Crystal record: Sb5AlN3As3 (P3m1)

Sb5AlN3As3 was modelled from In5AlN3As3 (P3m1; itself made from InN by substitution) by replacing In by Sb.

VASP relaxed the cell in r2SCAN, with PBE PAW potentials (N, Al, As, Sb), a 520 eV cutoff, Gaussian smearing of 0.1 eV. That geometry also served for the hybrid HSE06 (VASP). A copy was also relaxed with PBEsol (VASP) and the machine-learned potential SevenNet-0.

Computing times, on virtual CPUs of a shared Intel Xeon server
Method | k-points | One run
r2SCAN (VASP) | 9×9×2 | not given
r2SCAN (GPAW) | 9×9×2 | 11 min on 8 CPUs
PBEsol (VASP) | 9×9×2 | not given
MVS (VASP) | 9×9×2 | not given
r2SCAN+D3(BJ) (VASP) | 9×9×2 | not given
HSE06 (VASP) | 10×10×2 | not given
SevenNet-0 | n/a | under 1 s on 1 CPU
One run is the wall time to compute the 12-atom cell from scratch, at fixed geometry with those k-points, plus any analysis of its bands, orbitals and charges, which differs between methods. HSE06 (VASP) takes its exact exchange from every second k-point along each axis.

The cell's proportions changed by 57% as it relaxed. A machine-learned potential finds that this structure, once disturbed, distorts and gains at least 145 meV per atom. HSE06 tends to make a metal's bands too wide and its moments too large, so a GGA is often nearer to measurement. The density of states is a broadened average over interpolated bands, and can be 20% or more from the value at the Fermi level itself.

Trigonal, P3m1 (No. 156), with a = 3.226 Å, c = 28.595 Å
N 1a (0, 0, 0.1082), 1a (0, 0, 0.4553), 1a (0, 0, 0.8229)
Al 1b (1/3, 2/3, 0.8269)
As 1b (1/3, 2/3, 0.2797), 1b (1/3, 2/3, 0.6279), 1b (1/3, 2/3, 0.9322)
Sb 1b (1/3, 2/3, 0.1454), 1a (0, 0, 0.0086), 1b (1/3, 2/3, 0.4926), 1a (0, 0, 0.3562), 1a (0, 0, 0.7039)

Property | r2SCAN | HSE06 | PBEsol | SevenNet-0
Formation energy (eV/atom) | 0.310 | n/a | 0.237 | 0.167
Volume per atom (Å³) | 21.47 | n/a | 19.69 | 23.35
Density of states within 0.4 eV of E_F (states/eV per atom) | 0.35 | 0.30 | 0.42 | n/a

It has no band gap in r2SCAN, and the states at the Fermi level are mainly As p and Sb p. It has none in HSE06 either.

At 0 K, SevenNet-0 finds a vibration that is very soft or unstable. In r2SCAN it is unstable against its elements.